Relaxed structures: Pd7BiAs2

In Pd7BiAs2, a fraction x of the Bi atoms was replaced by Pb. Every composition used one cell of 20 atoms with 2 of these sites, and the atoms and the lattice relaxed.

Pd7BiAs2 (Fmmm), relaxed in PBEsol (VASP):
{"group": "Fmmm", "cell": {"a": 5.771, "b": 5.776, "c": 19.967}, "sites": [["As", "8i", 0, 0, 0.1742], ["Bi", "4b", 0, 0, 0.5], ["Pd", "4a", 0, 0, 0], ["Pd", "8f", 0.25, 0.25, 0.25], ["Pd", "16j", 0.25, 0.25, 0.1051]]}

Pd14BiPbAs4 (Cmmm), relaxed in r2SCAN (VASP):
{"group": "Cmmm", "cell": {"a": 5.669, "b": 20.114, "c": 5.953}, "sites": [["As", "4i", 0, 0.1737, 0], ["As", "4j", 0, 0.326, 0.5], ["Bi", "2d", 0, 0, 0.5], ["Pb", "2b", 0, 0.5, 0], ["Pd", "2a", 0, 0, 0], ["Pd", "2c", 0, 0.5, 0.5], ["Pd", "8m", 0.25, 0.25, 0.25], ["Pd", "16r", 0.2496, 0.3954, 0.2496]]}

Pd14BiPbAs4 (Cmmm), relaxed in MS-B86bl (VASP):
{"group": "Cmmm", "cell": {"a": 5.64, "b": 20.025, "c": 5.923}, "sites": [["As", "4i", 0, 0.1738, 0], ["As", "4j", 0, 0.3259, 0.5], ["Bi", "2d", 0, 0, 0.5], ["Pb", "2b", 0, 0.5, 0], ["Pd", "2a", 0, 0, 0], ["Pd", "2c", 0, 0.5, 0.5], ["Pd", "8m", 0.25, 0.25, 0.25], ["Pd", "16r", 0.2495, 0.3951, 0.2496]]}

Pd7PbAs2 (Fmmm), relaxed in PBEsol (VASP):
{"group": "Fmmm", "cell": {"a": 5.7, "b": 5.702, "c": 20.226}, "sites": [["As", "8i", 0, 0, 0.174], ["Pb", "4b", 0, 0, 0.5], ["Pd", "4a", 0, 0, 0], ["Pd", "8f", 0.25, 0.25, 0.25], ["Pd", "16j", 0.25, 0.25, 0.1034]]}

Pd7PbAs2 (Fmmm), relaxed in r2SCAN (VASP) (doubtful: the cell's symmetry or starting geometry may have kept it from a lower structure):
{"group": "Fmmm", "cell": {"a": 5.758, "b": 5.766, "c": 20.317}, "sites": [["As", "8i", 0, 0, 0.174], ["Pb", "4b", 0, 0, 0.5], ["Pd", "4a", 0, 0, 0], ["Pd", "8f", 0.25, 0.25, 0.25], ["Pd", "16j", 0.25, 0.25, 0.1039]]}
